Relaxed structures: Sc2InGaN4

A uniaxial stress strained Sc2InGaN4 along [0001]. Positive strain is tensile. The atoms and the rest of the lattice relaxed, so that the only stress is the imposed one.

Sc2InGaN4 (R3m), relaxed in PBEsol (Quantum ESPRESSO):
{"group": "R3m", "cell": {"a": 3.162, "c": 30.622}, "sites": [["Ga", "3a", 0, 0, 0.7482], ["In", "3a", 0, 0, 0.4988], ["N", "3a", 0, 0, 0.1196], ["N", "3a", 0, 0, 0.3764], ["N", "3a", 0, 0, 0.6266], ["N", "3a", 0, 0, 0.877], ["Sc", "3a", 0, 0, 0.0023], ["Sc", "3a", 0, 0, 0.2511]]}

Sc2InGaN4 (R3m), relaxed in SCAN+rVV10 (VASP):
{"group": "R3m", "cell": {"a": 3.168, "c": 30.75}, "sites": [["Ga", "3a", 0, 0, 0.2517], ["In", "3a", 0, 0, 0.5014], ["N", "3a", 0, 0, 0.1234], ["N", "3a", 0, 0, 0.3734], ["N", "3a", 0, 0, 0.6231], ["N", "3a", 0, 0, 0.8804], ["Sc", "3a", 0, 0, 0.749], ["Sc", "3a", 0, 0, 0.9976]]}

Sc2InGaN4 (R3m), +0.8% uniaxial strain along [0001], relaxed in PBEsol (Quantum ESPRESSO):
{"group": "R3m", "cell": {"a": 3.157, "c": 30.867}, "sites": [["Ga", "3a", 0, 0, 0.2518], ["In", "3a", 0, 0, 0.5012], ["N", "3a", 0, 0, 0.123], ["N", "3a", 0, 0, 0.3734], ["N", "3a", 0, 0, 0.6236], ["N", "3a", 0, 0, 0.8804], ["Sc", "3a", 0, 0, 0.7489], ["Sc", "3a", 0, 0, 0.9978]]}

Sc2InGaN4 (R3m), +0.8% uniaxial strain along [0001], relaxed in r2SCAN (VASP):
{"group": "R3m", "cell": {"a": 3.176, "c": 31.094}, "sites": [["Ga", "3a", 0, 0, 0.2516], ["In", "3a", 0, 0, 0.5014], ["N", "3a", 0, 0, 0.1235], ["N", "3a", 0, 0, 0.3734], ["N", "3a", 0, 0, 0.6231], ["N", "3a", 0, 0, 0.8804], ["Sc", "3a", 0, 0, 0.749], ["Sc", "3a", 0, 0, 0.9976]]}

Sc2InGaN4 (R3m), +0.8% uniaxial strain along [0001], relaxed in SCAN+rVV10 (VASP):
{"group": "R3m", "cell": {"a": 3.163, "c": 30.995}, "sites": [["Ga", "3a", 0, 0, 0.2517], ["In", "3a", 0, 0, 0.5015], ["N", "3a", 0, 0, 0.1233], ["N", "3a", 0, 0, 0.3733], ["N", "3a", 0, 0, 0.623], ["N", "3a", 0, 0, 0.8804], ["Sc", "3a", 0, 0, 0.7491], ["Sc", "3a", 0, 0, 0.9977]]}

Sc2InGaN4 (R3m), +1.6% uniaxial strain along [0001], relaxed in PBEsol (Quantum ESPRESSO):
{"group": "R3m", "cell": {"a": 3.153, "c": 31.112}, "sites": [["Ga", "3a", 0, 0, 0.2518], ["In", "3a", 0, 0, 0.5012], ["N", "3a", 0, 0, 0.123], ["N", "3a", 0, 0, 0.3734], ["N", "3a", 0, 0, 0.6236], ["N", "3a", 0, 0, 0.8804], ["Sc", "3a", 0, 0, 0.7488], ["Sc", "3a", 0, 0, 0.9978]]}

Sc2InGaN4 (R3m), +1.6% uniaxial strain along [0001], relaxed in r2SCAN (VASP):
{"group": "R3m", "cell": {"a": 3.172, "c": 31.341}, "sites": [["Ga", "3a", 0, 0, 0.2516], ["In", "3a", 0, 0, 0.5014], ["N", "3a", 0, 0, 0.1234], ["N", "3a", 0, 0, 0.3734], ["N", "3a", 0, 0, 0.6231], ["N", "3a", 0, 0, 0.8804], ["Sc", "3a", 0, 0, 0.749], ["Sc", "3a", 0, 0, 0.9977]]}

Sc2InGaN4 (R3m), +1.6% uniaxial strain along [0001], relaxed in SCAN+rVV10 (VASP):
{"group": "R3m", "cell": {"a": 3.159, "c": 31.241}, "sites": [["Ga", "3a", 0, 0, 0.7485], ["In", "3a", 0, 0, 0.4985], ["N", "3a", 0, 0, 0.1196], ["N", "3a", 0, 0, 0.377], ["N", "3a", 0, 0, 0.6266], ["N", "3a", 0, 0, 0.8766], ["Sc", "3a", 0, 0, 0.0023], ["Sc", "3a", 0, 0, 0.2509]]}

Sc2InGaN4 (R3m), +2.4% uniaxial strain along [0001], relaxed in PBEsol (Quantum ESPRESSO):
{"group": "R3m", "cell": {"a": 3.149, "c": 31.357}, "sites": [["Ga", "3a", 0, 0, 0.2518], ["In", "3a", 0, 0, 0.5011], ["N", "3a", 0, 0, 0.1229], ["N", "3a", 0, 0, 0.3734], ["N", "3a", 0, 0, 0.6236], ["N", "3a", 0, 0, 0.8804], ["Sc", "3a", 0, 0, 0.7488], ["Sc", "3a", 0, 0, 0.9979]]}

Sc2InGaN4 (R3m), +2.4% uniaxial strain along [0001], relaxed in r2SCAN (VASP):
{"group": "R3m", "cell": {"a": 3.168, "c": 31.588}, "sites": [["Ga", "3a", 0, 0, 0.2516], ["In", "3a", 0, 0, 0.5014], ["N", "3a", 0, 0, 0.1234], ["N", "3a", 0, 0, 0.3734], ["N", "3a", 0, 0, 0.6231], ["N", "3a", 0, 0, 0.8804], ["Sc", "3a", 0, 0, 0.749], ["Sc", "3a", 0, 0, 0.9977]]}

Sc2InGaN4 (R3m), +2.4% uniaxial strain along [0001], relaxed in SCAN+rVV10 (VASP):
{"group": "R3m", "cell": {"a": 3.155, "c": 31.487}, "sites": [["Ga", "3a", 0, 0, 0.7484], ["In", "3a", 0, 0, 0.4985], ["N", "3a", 0, 0, 0.1196], ["N", "3a", 0, 0, 0.3769], ["N", "3a", 0, 0, 0.6266], ["N", "3a", 0, 0, 0.8767], ["Sc", "3a", 0, 0, 0.0023], ["Sc", "3a", 0, 0, 0.251]]}

Sc2InGaN4 (R3m), +2.4% uniaxial strain along [0001], other dimensions held, relaxed in PBEsol (Quantum ESPRESSO):
{"group": "R3m", "cell": {"a": 3.162, "c": 31.357}, "sites": [["Ga", "3a", 0, 0, 0.7482], ["In", "3a", 0, 0, 0.4989], ["N", "3a", 0, 0, 0.1196], ["N", "3a", 0, 0, 0.3764], ["N", "3a", 0, 0, 0.6265], ["N", "3a", 0, 0, 0.8771], ["Sc", "3a", 0, 0, 0.0021], ["Sc", "3a", 0, 0, 0.2512]]}

Sc2InGaN4 (R3m), +2.4% uniaxial strain along [0001], other dimensions held, relaxed in r2SCAN (VASP):
{"group": "R3m", "cell": {"a": 3.181, "c": 31.588}, "sites": [["Ga", "3a", 0, 0, 0.7485], ["In", "3a", 0, 0, 0.4986], ["N", "3a", 0, 0, 0.1196], ["N", "3a", 0, 0, 0.3769], ["N", "3a", 0, 0, 0.6265], ["N", "3a", 0, 0, 0.8766], ["Sc", "3a", 0, 0, 0.0023], ["Sc", "3a", 0, 0, 0.251]]}

Sc2InGaN4 (R3m), +2.4% uniaxial strain along [0001], other dimensions held, relaxed in SCAN+rVV10 (VASP):
{"group": "R3m", "cell": {"a": 3.168, "c": 31.487}, "sites": [["Ga", "3a", 0, 0, 0.7485], ["In", "3a", 0, 0, 0.4986], ["N", "3a", 0, 0, 0.1196], ["N", "3a", 0, 0, 0.3769], ["N", "3a", 0, 0, 0.6265], ["N", "3a", 0, 0, 0.8767], ["Sc", "3a", 0, 0, 0.0022], ["Sc", "3a", 0, 0, 0.251]]}
